Relaxed structures: Cu3AsS4

Biaxial strain was applied to Cu3AsS4 in the (001) plane. Positive strain is tensile. The atoms and the rest of the lattice relaxed, so that the only stress is the imposed one.

Cu3AsS4 (Pmn21), +0.5% biaxial strain in the (001) plane, relaxed in PBE (Quantum ESPRESSO) (doubtful):
{"group": "Pmn2_1", "cell": {"a": 7.501, "b": 6.506, "c": 6.166}, "sites": [["As", "2a", 0, 0.8303, 0.9987], ["Cu", "2a", 0, 0.1613, 0.4978], ["Cu", "4b", 0.2498, 0.3289, 0.9943], ["S", "2a", 0, 0.1614, 0.1243], ["S", "2a", 0, 0.8281, 0.626], ["S", "4b", 0.2487, 0.3385, 0.6224]]}

Cu3AsS4 (Pmn21), +1% biaxial strain in the (001) plane, relaxed in PBE (Quantum ESPRESSO) (doubtful):
{"group": "Pmn2_1", "cell": {"a": 7.538, "b": 6.538, "c": 6.144}, "sites": [["As", "2a", 0, 0.8304, 0.999], ["Cu", "2a", 0, 0.1615, 0.4987], ["Cu", "4b", 0.2497, 0.3291, 0.9953], ["S", "2a", 0, 0.1614, 0.1235], ["S", "2a", 0, 0.8281, 0.625], ["S", "4b", 0.2488, 0.3384, 0.6217]]}

Cu3AsS4 (Pmn21), +1.5% biaxial strain in the (001) plane, relaxed in PBE (Quantum ESPRESSO) (doubtful):
{"group": "Pmn2_1", "cell": {"a": 7.576, "b": 6.57, "c": 6.127}, "sites": [["As", "2a", 0, 0.8304, 0.9995], ["Cu", "2a", 0, 0.1614, 0.4994], ["Cu", "4b", 0.2497, 0.3291, 0.9961], ["S", "2a", 0, 0.1615, 0.1229], ["S", "2a", 0, 0.828, 0.6242], ["S", "4b", 0.2488, 0.3384, 0.621]]}

Cu3AsS4 (Pmn21), +1.5% biaxial strain in the (001) plane, other dimensions held, relaxed in PBE (Quantum ESPRESSO) (doubtful):
{"group": "Pmn2_1", "cell": {"a": 7.576, "b": 6.57, "c": 6.183}, "sites": [["As", "2a", 0, 0.8305, 0.9988], ["Cu", "2a", 0, 0.1616, 0.4983], ["Cu", "4b", 0.25, 0.6706, 0.4954], ["S", "2a", 0, 0.1612, 0.1233], ["S", "2a", 0, 0.8282, 0.6253], ["S", "4b", 0.249, 0.3382, 0.6218]]}
